Relaxed structures: NiGe

The crystal structure of NiGe was changed from Pnma to NiAs type, wurtzite or zinc blende. The composition was held, and the atoms and the lattice relaxed within each structure's symmetry.

NiGe (P63/mmc), unstable to distortion according to a learned potential, relaxed in PBEsol (VASP):
{"group": "P6_3/mmc", "cell": {"a": 3.595, "c": 4.867}, "sites": [["Ge", "2c", "1/3", "2/3", 0.25], ["Ni", "2a", 0, 0, 0]]}
